Relaxed structures: Pd3Ni2AgIn2

In Pd3Ni2AgIn2, every Pd atom was replaced by Co or Cu. Each began in the structure of Pd3Ni2AgIn2, and the atoms and the lattice relaxed within its symmetry.

Pd3Ni2AgIn2 (R3m), unstable to distortion according to a learned potential, relaxed in BEEF-vdW (VASP):
{"group": "R3m", "cell": {"a": 4.507, "c": 22.102}, "sites": [["Ag", "3a", 0, 0, 0.8762], ["In", "3a", 0, 0, 0.0027], ["In", "3a", 0, 0, 0.4972], ["Ni", "3a", 0, 0, 0.2508], ["Ni", "3a", 0, 0, 0.7492], ["Pd", "3a", 0, 0, 0.1261], ["Pd", "3a", 0, 0, 0.3738], ["Pd", "3a", 0, 0, 0.624]]}

Co3Ni2AgIn2 (R3m), spin-polarized, unstable to distortion according to a learned potential, relaxed in PBEsol (our DFT code):
{"group": "R3m", "cell": {"a": 4.22, "c": 20.94}, "sites": [["Ag", "3a", 0, 0, 0.8758], ["Co", "3a", 0, 0, 0.1225], ["Co", "3a", 0, 0, 0.3745], ["Co", "3a", 0, 0, 0.6267], ["In", "3a", 0, 0, 0.0029], ["In", "3a", 0, 0, 0.4953], ["Ni", "3a", 0, 0, 0.2561], ["Ni", "3a", 0, 0, 0.7462]]}

Co3Ni2AgIn2 (R3m), spin-polarized, unstable to distortion according to a learned potential, relaxed in BEEF-vdW (VASP):
{"group": "R3m", "cell": {"a": 4.322, "c": 21.479}, "sites": [["Ag", "3a", 0, 0, 0.1239], ["Co", "3a", 0, 0, 0.374], ["Co", "3a", 0, 0, 0.6256], ["Co", "3a", 0, 0, 0.8772], ["In", "3a", 0, 0, 0.5053], ["In", "3a", 0, 0, 0.9967], ["Ni", "3a", 0, 0, 0.2543], ["Ni", "3a", 0, 0, 0.743]]}

Co3Ni2AgIn2 (R3m), spin-polarized, unstable to distortion according to a learned potential, relaxed in HSE06 (our DFT code):
{"group": "R3m", "cell": {"a": 4.397, "c": 21.548}, "sites": [["Ag", "3a", 0, 0, 0.8751], ["Co", "3a", 0, 0, 0.1285], ["Co", "3a", 0, 0, 0.3743], ["Co", "3a", 0, 0, 0.6223], ["In", "3a", 0, 0, 0.0036], ["In", "3a", 0, 0, 0.4956], ["Ni", "3a", 0, 0, 0.2611], ["Ni", "3a", 0, 0, 0.7395]]}

Cu3Ni2AgIn2 (R3m), unstable to distortion according to a learned potential, relaxed in PBEsol (our DFT code):
{"group": "R3m", "cell": {"a": 4.281, "c": 21.077}, "sites": [["Ag", "3a", 0, 0, 0.1238], ["Cu", "3a", 0, 0, 0.3771], ["Cu", "3a", 0, 0, 0.6263], ["Cu", "3a", 0, 0, 0.8731], ["In", "3a", 0, 0, 0.5055], ["In", "3a", 0, 0, 0.9957], ["Ni", "3a", 0, 0, 0.2548], ["Ni", "3a", 0, 0, 0.7437]]}

Cu3Ni2AgIn2 (R3m), unstable to distortion according to a learned potential, relaxed in BEEF-vdW (VASP):
{"group": "R3m", "cell": {"a": 4.396, "c": 21.655}, "sites": [["Ag", "3a", 0, 0, 0.8763], ["Cu", "3a", 0, 0, 0.1268], ["Cu", "3a", 0, 0, 0.3736], ["Cu", "3a", 0, 0, 0.6229], ["In", "3a", 0, 0, 0.0043], ["In", "3a", 0, 0, 0.4943], ["Ni", "3a", 0, 0, 0.2567], ["Ni", "3a", 0, 0, 0.7451]]}

Cu3Ni2AgIn2 (R3m), unstable to distortion according to a learned potential, relaxed in HSE06 (our DFT code):
{"group": "R3m", "cell": {"a": 4.328, "c": 21.326}, "sites": [["Ag", "3a", 0, 0, 0.8763], ["Cu", "3a", 0, 0, 0.127], ["Cu", "3a", 0, 0, 0.3736], ["Cu", "3a", 0, 0, 0.6227], ["In", "3a", 0, 0, 0.0044], ["In", "3a", 0, 0, 0.4942], ["Ni", "3a", 0, 0, 0.2565], ["Ni", "3a", 0, 0, 0.7453]]}

Co3Ni2AgIn2 (R3m), held on the lattice of Pd3Ni2AgIn2, spin-polarized, relaxed in r2SCAN (our DFT code):
{"group": "R3m", "cell": {"a": 4.421, "c": 21.678}, "sites": [["Ag", "3a", 0, 0, 0.1247], ["Co", "3a", 0, 0, 0.3774], ["Co", "3a", 0, 0, 0.6263], ["Co", "3a", 0, 0, 0.8741], ["In", "3a", 0, 0, 0.5056], ["In", "3a", 0, 0, 0.9965], ["Ni", "3a", 0, 0, 0.2576], ["Ni", "3a", 0, 0, 0.7378]]}

Co3Ni2AgIn2 (R3m), held on the lattice of Pd3Ni2AgIn2, spin-polarized, relaxed in PBEsol (our DFT code):
{"group": "R3m", "cell": {"a": 4.394, "c": 21.543}, "sites": [["Ag", "3a", 0, 0, 0.8754], ["Co", "3a", 0, 0, 0.1227], ["Co", "3a", 0, 0, 0.3736], ["Co", "3a", 0, 0, 0.6278], ["In", "3a", 0, 0, 0.003], ["In", "3a", 0, 0, 0.4948], ["Ni", "3a", 0, 0, 0.2575], ["Ni", "3a", 0, 0, 0.7452]]}

Co3Ni2AgIn2 (R3m), held on the lattice of Pd3Ni2AgIn2, spin-polarized, relaxed in BEEF-vdW (VASP):
{"group": "R3m", "cell": {"a": 4.507, "c": 22.102}, "sites": [["Ag", "3a", 0, 0, 0.8756], ["Co", "3a", 0, 0, 0.1223], ["Co", "3a", 0, 0, 0.3745], ["Co", "3a", 0, 0, 0.6243], ["In", "3a", 0, 0, 0.0034], ["In", "3a", 0, 0, 0.4939], ["Ni", "3a", 0, 0, 0.2618], ["Ni", "3a", 0, 0, 0.7441]]}

Co3Ni2AgIn2 (R3m), held on the lattice of Pd3Ni2AgIn2, spin-polarized, relaxed in HSE06 (our DFT code):
{"group": "R3m", "cell": {"a": 4.429, "c": 21.704}, "sites": [["Ag", "3a", 0, 0, 0.1249], ["Co", "3a", 0, 0, 0.3775], ["Co", "3a", 0, 0, 0.6258], ["Co", "3a", 0, 0, 0.8716], ["In", "3a", 0, 0, 0.5043], ["In", "3a", 0, 0, 0.9964], ["Ni", "3a", 0, 0, 0.2609], ["Ni", "3a", 0, 0, 0.7386]]}
